Relaxed structures: Pb4SnSe5

Hydrostatic pressure was applied to Pb4SnSe5. The atoms and the lattice relaxed at each pressure.

Pb4SnSe5 (R-3m), relaxed in SG4 (VASP):
{"group": "R-3m", "cell": {"a": 4.28, "c": 52.463}, "sites": [["Pb", "6c", 0, 0, 0.2004], ["Pb", "6c", 0, 0, 0.3988], ["Se", "3b", 0, 0, 0.5], ["Se", "6c", 0, 0, 0.0992], ["Se", "6c", 0, 0, 0.3017], ["Sn", "3a", 0, 0, 0]]}

Pb4SnSe5 (R-3m), at 1.5 GPa, relaxed in HSE06 (VASP):
{"group": "R-3m", "cell": {"a": 4.297, "c": 52.711}, "sites": [["Pb", "6c", 0, 0, 0.2003], ["Pb", "6c", 0, 0, 0.399], ["Se", "3b", 0, 0, 0.5], ["Se", "6c", 0, 0, 0.0993], ["Se", "6c", 0, 0, 0.3016], ["Sn", "3a", 0, 0, 0]]}

Pb4SnSe5 (R-3m), at 1.5 GPa, relaxed in PBEsol (VASP):
{"group": "R-3m", "cell": {"a": 4.255, "c": 52.16}, "sites": [["Pb", "6c", 0, 0, 0.2004], ["Pb", "6c", 0, 0, 0.3989], ["Se", "3b", 0, 0, 0.5], ["Se", "6c", 0, 0, 0.0992], ["Se", "6c", 0, 0, 0.3017], ["Sn", "3a", 0, 0, 0]]}

Pb4SnSe5 (R-3m), at 1.5 GPa, relaxed in r2SCAN (VASP):
{"group": "R-3m", "cell": {"a": 4.307, "c": 52.778}, "sites": [["Pb", "6c", 0, 0, 0.2003], ["Pb", "6c", 0, 0, 0.399], ["Se", "3b", 0, 0, 0.5], ["Se", "6c", 0, 0, 0.0993], ["Se", "6c", 0, 0, 0.3016], ["Sn", "3a", 0, 0, 0]]}

Pb4SnSe5 (R-3m), at 1.5 GPa, relaxed in SG4 (VASP):
{"group": "R-3m", "cell": {"a": 4.243, "c": 52.015}, "sites": [["Pb", "6c", 0, 0, 0.2004], ["Pb", "6c", 0, 0, 0.3988], ["Se", "3b", 0, 0, 0.5], ["Se", "6c", 0, 0, 0.0992], ["Se", "6c", 0, 0, 0.3018], ["Sn", "3a", 0, 0, 0]]}

Pb4SnSe5 (R-3m), at 3 GPa, relaxed in HSE06 (VASP):
{"group": "R-3m", "cell": {"a": 4.261, "c": 52.279}, "sites": [["Pb", "6c", 0, 0, 0.2003], ["Pb", "6c", 0, 0, 0.3989], ["Se", "3b", 0, 0, 0.5], ["Se", "6c", 0, 0, 0.0993], ["Se", "6c", 0, 0, 0.3016], ["Sn", "3a", 0, 0, 0]]}

Pb4SnSe5 (R-3m), at 3 GPa, relaxed in PBEsol (VASP):
{"group": "R-3m", "cell": {"a": 4.221, "c": 51.762}, "sites": [["Pb", "6c", 0, 0, 0.2004], ["Pb", "6c", 0, 0, 0.3989], ["Se", "3b", 0, 0, 0.5], ["Se", "6c", 0, 0, 0.0992], ["Se", "6c", 0, 0, 0.3017], ["Sn", "3a", 0, 0, 0]]}

Pb4SnSe5 (R-3m), at 3 GPa, relaxed in r2SCAN (VASP):
{"group": "R-3m", "cell": {"a": 4.272, "c": 52.359}, "sites": [["Pb", "6c", 0, 0, 0.2004], ["Pb", "6c", 0, 0, 0.3989], ["Se", "3b", 0, 0, 0.5], ["Se", "6c", 0, 0, 0.0992], ["Se", "6c", 0, 0, 0.3017], ["Sn", "3a", 0, 0, 0]]}

Pb4SnSe5 (R-3m), at 3 GPa, relaxed in SG4 (VASP):
{"group": "R-3m", "cell": {"a": 4.209, "c": 51.618}, "sites": [["Pb", "6c", 0, 0, 0.2004], ["Pb", "6c", 0, 0, 0.3988], ["Se", "3b", 0, 0, 0.5], ["Se", "6c", 0, 0, 0.0991], ["Se", "6c", 0, 0, 0.3018], ["Sn", "3a", 0, 0, 0]]}

Pb4SnSe5 (R-3m), at 4.5 GPa, relaxed in HSE06 (VASP):
{"group": "R-3m", "cell": {"a": 4.229, "c": 51.887}, "sites": [["Pb", "6c", 0, 0, 0.2003], ["Pb", "6c", 0, 0, 0.3989], ["Se", "3b", 0, 0, 0.5], ["Se", "6c", 0, 0, 0.0992], ["Se", "6c", 0, 0, 0.3017], ["Sn", "3a", 0, 0, 0]]}

Pb4SnSe5 (R-3m), at 4.5 GPa, relaxed in PBEsol (VASP):
{"group": "R-3m", "cell": {"a": 4.192, "c": 51.369}, "sites": [["Pb", "6c", 0, 0, 0.2004], ["Pb", "6c", 0, 0, 0.3989], ["Se", "3b", 0, 0, 0.5], ["Se", "6c", 0, 0, 0.0992], ["Se", "6c", 0, 0, 0.3017], ["Sn", "3a", 0, 0, 0]]}

Pb4SnSe5 (R-3m), at 4.5 GPa, relaxed in r2SCAN (VASP):
{"group": "R-3m", "cell": {"a": 4.24, "c": 51.973}, "sites": [["Pb", "6c", 0, 0, 0.2004], ["Pb", "6c", 0, 0, 0.3989], ["Se", "3b", 0, 0, 0.5], ["Se", "6c", 0, 0, 0.0992], ["Se", "6c", 0, 0, 0.3017], ["Sn", "3a", 0, 0, 0]]}

Pb4SnSe5 (R-3m), at 4.5 GPa, relaxed in SG4 (VASP):
{"group": "R-3m", "cell": {"a": 4.179, "c": 51.26}, "sites": [["Pb", "6c", 0, 0, 0.2004], ["Pb", "6c", 0, 0, 0.3988], ["Se", "3b", 0, 0, 0.5], ["Se", "6c", 0, 0, 0.0991], ["Se", "6c", 0, 0, 0.3019], ["Sn", "3a", 0, 0, 0]]}
